Pd3In5Al (P3m1)

Pd3In5Al was modelled from Pt3In5Al (P3m1; itself made from PtIn2 by substitution) by replacing Pt by Pd.

We optimised the atoms and lattice with plane-wave PBEsol in Quantum ESPRESSO, keeping the symmetry. For comparison we relaxed it with the machine-learned potential MACE-MPA-0.

Computing times, on virtual CPUs of a shared server
Method | k-points | One run
PBEsol (Quantum ESPRESSO) | 8×8×3 | 2.3 min on 8 CPUs
MACE-MPA-0 | n/a | under 1 s on 1 CPU
One run is the wall time to compute the 9-atom cell from scratch, at fixed geometry with those k-points, plus any analysis of its bands, orbitals and charges, which differs between methods.

The density of states is a broadened average over interpolated bands, and can be 20% or more from the value at the Fermi level itself.

{"space_group": "P3m1 (No. 156)", "abc_angstrom": [4.391, 4.391, 11.12], "angles": [90, 90, 120], "sites": [["Al", "1c", 0.6667, 0.3333, 0.9159], ["In", "1a", 0, 0, 0.7559], ["In", "1b", 0.3333, 0.6667, 0.5822], ["In", "1c", 0.6667, 0.3333, 0.4232], ["In", "1a", 0, 0, 0.2423], ["In", "1b", 0.3333, 0.6667, 0.0788], ["Pd", "1a", 0, 0, 0.9922], ["Pd", "1c", 0.6667, 0.3333, 0.6779], ["Pd", "1b", 0.3333, 0.6667, 0.3317]]}

Property | Method and value
Formation energy (eV/atom) | PBEsol gives −0.424, MACE-MPA-0 gives −0.407
Volume per atom (Å³) | PBEsol gives 20.63, MACE-MPA-0 gives 21.80
Bulk modulus (GPa) | MACE-MPA-0 gives 72
Density of states at E_F (states/eV per atom) | PBEsol gives 0.36

It has no band gap in PBEsol.

At 0 K, MACE-MPA-0 finds no imaginary vibration in a supercell of 36 atoms.